Relaxed structures: In4GaAs5

In In4GaAs5, every Ga atom was replaced by B, Al or Sb. Each began in the structure of In4GaAs5, and the atoms and the lattice relaxed within its symmetry.

In4GaAs5 (Imm2), relaxed in SG4 (VASP):
{"group": "Imm2", "cell": {"a": 4.236, "b": 21.211, "c": 5.997}, "sites": [["As", "2b", 0, 0.5, 0.7202], ["As", "4d", 0, 0.0939, 0.7578], ["As", "4d", 0, 0.3001, 0.7583], ["Ga", "2a", 0, 0, 0.9969], ["In", "4d", 0, 0.1972, 0.0018], ["In", "4d", 0, 0.4037, 0.9987]]}

In4GaAs5 (Imm2), relaxed in revPBE0 (our DFT code):
{"group": "Imm2", "cell": {"a": 4.271, "b": 21.386, "c": 6.051}, "sites": [["As", "2b", 0, 0.5, 0.2779], ["As", "4d", 0, 0.0943, 0.2425], ["As", "4d", 0, 0.3002, 0.2425], ["Ga", "2a", 0, 0, 0.004], ["In", "4d", 0, 0.1975, 0.9979], ["In", "4d", 0, 0.4034, 0.0012]]}

In4GaAs5 (Imm2), relaxed in HSE06 (our DFT code):
{"group": "Imm2", "cell": {"a": 4.256, "b": 21.303, "c": 6.025}, "sites": [["As", "2b", 0, 0.5, 0.7219], ["As", "4d", 0, 0.0943, 0.7576], ["As", "4d", 0, 0.3002, 0.7575], ["Ga", "2a", 0, 0, 0.9964], ["In", "4d", 0, 0.1975, 0.0019], ["In", "4d", 0, 0.4035, 0.9988]]}

In4BAs5 (Imm2), relaxed in PBEsol (our DFT code):
{"group": "Imm2", "cell": {"a": 4.085, "b": 20.652, "c": 5.856}, "sites": [["As", "2b", 0, 0.5, 0.6665], ["As", "4d", 0, 0.082, 0.7738], ["As", "4d", 0, 0.3002, 0.7784], ["B", "2a", 0, 0, 0.9765], ["In", "4d", 0, 0.1913, 0.008], ["In", "4d", 0, 0.4112, 0.9933]]}

In4BAs5 (Imm2), relaxed in SG4 (VASP):
{"group": "Imm2", "cell": {"a": 4.071, "b": 20.644, "c": 5.852}, "sites": [["As", "2b", 0, 0.5, 0.3352], ["As", "4d", 0, 0.0818, 0.2261], ["As", "4d", 0, 0.3002, 0.2203], ["B", "2a", 0, 0, 0.0224], ["In", "4d", 0, 0.1909, 0.9923], ["In", "4d", 0, 0.4115, 0.0075]]}

In4BAs5 (Imm2), relaxed in HSE06 (our DFT code):
{"group": "Imm2", "cell": {"a": 4.101, "b": 20.708, "c": 5.879}, "sites": [["As", "2b", 0, 0.5, 0.3305], ["As", "4d", 0, 0.0823, 0.2265], ["As", "4d", 0, 0.3003, 0.2232], ["B", "2a", 0, 0, 0.0245], ["In", "4d", 0, 0.1916, 0.992], ["In", "4d", 0, 0.4107, 0.0059]]}

In4AlAs5 (Imm2), relaxed in SG4 (VASP):
{"group": "Imm2", "cell": {"a": 4.239, "b": 21.201, "c": 5.991}, "sites": [["Al", "2a", 0, 0, 0.0019], ["As", "2b", 0, 0.5, 0.2807], ["As", "4d", 0, 0.0938, 0.2419], ["As", "4d", 0, 0.3003, 0.2422], ["In", "4d", 0, 0.1973, 0.9986], ["In", "4d", 0, 0.4037, 0.001]]}

In4AlAs5 (Imm2), relaxed in revPBE0 (our DFT code):
{"group": "Imm2", "cell": {"a": 4.27, "b": 21.375, "c": 6.045}, "sites": [["Al", "2a", 0, 0, 0.9972], ["As", "2b", 0, 0.5, 0.7205], ["As", "4d", 0, 0.094, 0.7582], ["As", "4d", 0, 0.3003, 0.7574], ["In", "4d", 0, 0.1975, 0.0016], ["In", "4d", 0, 0.4036, 0.999]]}

In4AlAs5 (Imm2), relaxed in HSE06 (our DFT code):
{"group": "Imm2", "cell": {"a": 4.255, "b": 21.288, "c": 6.017}, "sites": [["Al", "2a", 0, 0, 0.0025], ["As", "2b", 0, 0.5, 0.2797], ["As", "4d", 0, 0.0939, 0.2418], ["As", "4d", 0, 0.3003, 0.2427], ["In", "4d", 0, 0.1975, 0.9985], ["In", "4d", 0, 0.4036, 0.0009]]}

In4SbAs5 (Imm2), unstable to distortion according to a learned potential, relaxed in PBEsol (our DFT code):
{"group": "Imm2", "cell": {"a": 4.303, "b": 22.504, "c": 6.067}, "sites": [["As", "2b", 0, 0.5, 0.782], ["As", "4d", 0, 0.1073, 0.7513], ["As", "4d", 0, 0.3008, 0.7421], ["In", "4d", 0, 0.2049, 0.9916], ["In", "4d", 0, 0.3953, 0.0002], ["Sb", "2a", 0, 0, 0.9976]]}

In4SbAs5 (Imm2), unstable to distortion according to a learned potential, relaxed in SG4 (VASP):
{"group": "Imm2", "cell": {"a": 4.29, "b": 22.666, "c": 6.007}, "sites": [["As", "2b", 0, 0.5, 0.2186], ["As", "4d", 0, 0.1077, 0.2453], ["As", "4d", 0, 0.3014, 0.2576], ["In", "4d", 0, 0.2058, 0.01], ["In", "4d", 0, 0.3956, 0.9997], ["Sb", "2a", 0, 0, 0.0063]]}

In4SbAs5 (Imm2), unstable to distortion according to a learned potential, relaxed in HSE06 (our DFT code):
{"group": "Imm2", "cell": {"a": 4.307, "b": 22.648, "c": 6.102}, "sites": [["As", "2b", 0, 0.5, 0.7831], ["As", "4d", 0, 0.108, 0.7512], ["As", "4d", 0, 0.3007, 0.7417], ["In", "4d", 0, 0.2051, 0.9909], ["In", "4d", 0, 0.3947, 0.0007], ["Sb", "2a", 0, 0, 0.998]]}

In4SbAs5 (Imm2), held on the lattice of In4GaAs5, relaxed in r2SCAN (our DFT code):
{"group": "Imm2", "cell": {"a": 4.255, "b": 21.297, "c": 6.02}, "sites": [["As", "2b", 0, 0.5, 0.2197], ["As", "4d", 0, 0.1073, 0.2556], ["As", "4d", 0, 0.3009, 0.2607], ["In", "4d", 0, 0.2046, 0.0026], ["In", "4d", 0, 0.3959, 0.9973], ["Sb", "2a", 0, 0, 0.998]]}

In4SbAs5 (Imm2), held on the lattice of In4GaAs5, relaxed in PBEsol (our DFT code):
{"group": "Imm2", "cell": {"a": 4.243, "b": 21.227, "c": 5.998}, "sites": [["As", "2b", 0, 0.5, 0.2219], ["As", "4d", 0, 0.1066, 0.2548], ["As", "4d", 0, 0.3008, 0.2603], ["In", "4d", 0, 0.2043, 0.0023], ["In", "4d", 0, 0.3961, 0.9976], ["Sb", "2a", 0, 0, 0.9982]]}

In4SbAs5 (Imm2), held on the lattice of In4GaAs5, relaxed in SG4 (VASP):
{"group": "Imm2", "cell": {"a": 4.239, "b": 21.212, "c": 5.994}, "sites": [["As", "2b", 0, 0.5, 0.223], ["As", "4d", 0, 0.107, 0.2539], ["As", "4d", 0, 0.3013, 0.2607], ["In", "4d", 0, 0.2051, 0.0022], ["In", "4d", 0, 0.3964, 0.9968], ["Sb", "2a", 0, 0, 0.9998]]}

In4SbAs5 (Imm2), held on the lattice of In4GaAs5, relaxed in HSE06 (our DFT code):
{"group": "Imm2", "cell": {"a": 4.258, "b": 21.303, "c": 6.022}, "sites": [["As", "2b", 0, 0.5, 0.2206], ["As", "4d", 0, 0.107, 0.2555], ["As", "4d", 0, 0.3008, 0.2604], ["In", "4d", 0, 0.2044, 0.0025], ["In", "4d", 0, 0.3959, 0.9974], ["Sb", "2a", 0, 0, 0.9977]]}
